Crystal record: Ag2SbGaSe4 (Aem2)

Ag2SbGaSe4 was built from Ag2SbGaSe4 (I-4) by rearranging the Ag and Sb atoms into a pattern of space group Aem2.

How was it computed?
VASP relaxed the cell in r2SCAN, with PBE PAW potentials (Ga_d, Se, Ag, Sb), a 450 eV cutoff, Gaussian smearing of 0.02 eV. That geometry also served for the hybrid HSE06 (VASP).

Computing times, on virtual CPUs of a shared Intel Xeon server
Method | k-points | One run
r2SCAN (VASP) | 4×4×3 | not given
r2SCAN (GPAW) | 4×4×3 | 8.6 min on 8 CPUs
r2SCAN+D4 (VASP) | 4×4×3 | not given
MVS (VASP) | 4×4×3 | not given
M06 (VASP) | 2×2×2 | not given
HSE06 (VASP) | 2×2×2 | not given
One run is the wall time to compute the 16-atom cell from scratch, at fixed geometry with those k-points, plus any analysis of its bands, orbitals and charges, which differs between methods.

A machine-learned potential finds that this structure, once disturbed, distorts and gains at least 31 meV per atom. Spin-orbit coupling is left out of the properties listed below, though the crystal holds Sb.

Where are the atoms?
data_Ag2SbGaSe4
_symmetry_space_group_name_H-M 'Aem2'
_symmetry_Int_Tables_number 39
_cell_length_a 8.425
_cell_length_b 8.963
_cell_length_c 11.839
_cell_angle_alpha 90
_cell_angle_beta 90
_cell_angle_gamma 90
loop_
_atom_site_label
_atom_site_fract_x
_atom_site_fract_y
_atom_site_fract_z
Ga1 0.2567 0.25 0.2473
Se1 0.2588 0.02 0.3607
Se2 0.4759 0.25 0.1244
Se3 0.0037 0.25 0.1437
Ag1 0.7227 0.25 0.2562
Ag2 0.5 0 0.0111
Sb1 0 0 0.4959

What does the calculation predict?
Property | Method and value
Band gap (eV) | r2SCAN gives 0.76, HSE06 gives 1.19
Formation energy (eV/atom) | r2SCAN gives −0.259
Volume per atom (Å³) | r2SCAN gives 27.94
Harmonic-mean hole mass (m_e) | r2SCAN gives 0.77

In r2SCAN the gap is indirect; the valence edge is mainly Se p and Ag d. M06 typically makes a semiconductor's gap 0.5 eV too wide. The hybrid M06 in the program VASP disagrees on the band gap, giving 1.85 eV. PBEsol in the program VASP disagrees on the band gap, giving 0.42 eV.

What is known of its stability?
At 0 K, the machine-learned potential SevenNet-l3i5 finds a vibration that is very soft or unstable. In r2SCAN another ordering, of space group Fmm2, lies 55 meV/atom lower.